Relaxed structures: BaIn4Si3

One point defect at a time was put into BaIn4Si3: In-on-Si antisite (8-fold site); Si vacancy (5-fold site); In vacancy. The perfect cell has 32 atoms. Its lattice was held, and the atoms relaxed.

A neutral In-on-Si antisite (8-fold site) in BaIn4Si3 (P4/mmm), 32-atom cell, relaxed in PBE (Quantum ESPRESSO):
{"group": "I4/mmm", "cell": {"a": 9.516, "c": 18.573}, "sites": [["Ba", "4d", 0, 0.5, 0.25], ["Ba", "4e", 0, 0, 0.2499], ["In", "2a", 0, 0, 0], ["In", "16n", 0, 0.2483, 0.4079], ["In", "16n", 0, 0.2589, 0.0962], ["Si", "2b", 0, 0, 0.5], ["Si", "4c", 0, 0.5, 0], ["Si", "16m", 0.2495, 0.2495, 0.3133]]}

A neutral Si vacancy (5-fold site) in BaIn4Si3 (P4/mmm), 32-atom cell, relaxed in PBE (Quantum ESPRESSO):
{"group": "I4mm", "cell": {"a": 9.516, "c": 18.573}, "sites": [["Ba", "8c", 0.2494, 0.2494, 0.7501], ["In", "8d", 0, 0.2402, 0.5922], ["In", "8d", 0, 0.248, 0.408], ["In", "8d", 0, 0.2486, 0.9084], ["In", "8d", 0, 0.2535, 0.0915], ["Si", "2a", 0, 0, 0.1821], ["Si", "2a", 0, 0, 0.3103], ["Si", "2a", 0, 0, 0.8226], ["Si", "4b", 0, 0.5, 0.1875], ["Si", "4b", 0, 0.5, 0.3153], ["Si", "8c", 0.2488, 0.2488, 0.9981]]}

A neutral In vacancy in BaIn4Si3 (P4/mmm), 32-atom cell, relaxed in PBE (Quantum ESPRESSO):
{"group": "Imm2", "cell": {"a": 9.516, "b": 9.516, "c": 18.573}, "sites": [["Ba", "4d", 0, 0.2531, 0.0019], ["Ba", "4d", 0, 0.2554, 0.4967], ["In", "2a", 0, 0, 0.1584], ["In", "2a", 0, 0, 0.3401], ["In", "2a", 0, 0, 0.6585], ["In", "2a", 0, 0, 0.8485], ["In", "2b", 0, 0.5, 0.1632], ["In", "2b", 0, 0.5, 0.6608], ["In", "2b", 0, 0.5, 0.8424], ["In", "8e", 0.2395, 0.2623, 0.341], ["In", "8e", 0.2438, 0.2493, 0.6573], ["Si", "4c", 0.2468, 0, 0.9367], ["Si", "4c", 0.2469, 0, 0.5626], ["Si", "4c", 0.248, 0, 0.0649], ["Si", "4c", 0.2488, 0, 0.4334], ["Si", "4d", 0, 0.2449, 0.7556], ["Si", "4d", 0, 0.2463, 0.2446]]}
